Crystal record: MgCdNi4O8 (F-43m)

This crystal was modelled from CdNi2O4 (I41/amd) by replacing 50% of the Cd by Zn in an ordered pattern, then replacing Zn by Mg.

How was it computed?
The geometry is from LDA (Quantum ESPRESSO, 45 Ry cutoff) under symmetry constraints. Single-point runs followed with PBE (VASP). Values from the machine-learned potential CHGNet 0.3.0 follow a separate relaxation.

Computing times, on virtual CPUs of a shared server
Method | k-points | One run
LDA (Quantum ESPRESSO) | 7×7×7 | 1.9 min on 8 CPUs
PBE (VASP) | 7×7×7 | not given
CHGNet 0.3.0 | n/a | under 1 s on 1 CPU
One run is the wall time to compute the 14-atom cell from scratch, at fixed geometry with those k-points, plus any analysis of its bands, orbitals and charges, which differs between methods.

A machine-learned potential finds that this structure, once disturbed, distorts and gains at least 11 meV per atom. LDA often misses the gap of magnetic compounds like this one. The density of states is a broadened average over interpolated bands, and can be 20% or more from the value at the Fermi level itself. Bulk MgCdNi4O8 was computed with parallel spins. At its relaxed geometry under LDA, one antiparallel start ends about 25 meV per magnetic atom higher, and no other order was tried.

Where are the atoms?
data_MgCdNi4O8
_symmetry_space_group_name_H-M 'F-43m'
_symmetry_Int_Tables_number 216
_cell_length_a 8.234
_cell_length_b 8.234
_cell_length_c 8.234
_cell_angle_alpha 90
_cell_angle_beta 90
_cell_angle_gamma 90
loop_
_atom_site_label
_atom_site_fract_x
_atom_site_fract_y
_atom_site_fract_z
O1 0.1391 0.1391 0.8609
O2 0.1037 0.1037 0.3963
Ni1 0.1263 0.1263 0.6263
Mg1 0 0 0
Cd1 0.25 0.25 0.25

What does the calculation predict?
Property | Method and value
Formation energy (eV/atom) | LDA gives −1.346
Spin moment per atom (μB) | LDA gives 0.25, PBE gives 0.28
Volume per atom (Å³) | LDA gives 9.97, CHGNet 0.3.0 gives 11.06
Density of states within 0.4 eV of E_F (states/eV per atom) | LDA gives 0.61, PBE gives 0.50

It has no band gap in LDA, and the states at the Fermi level are mainly Ni d and O p.

What is known of its stability?
At 0 K, CHGNet 0.3.0 finds it unstable, with imaginary vibration at the zone centre (down to 145i cm⁻¹).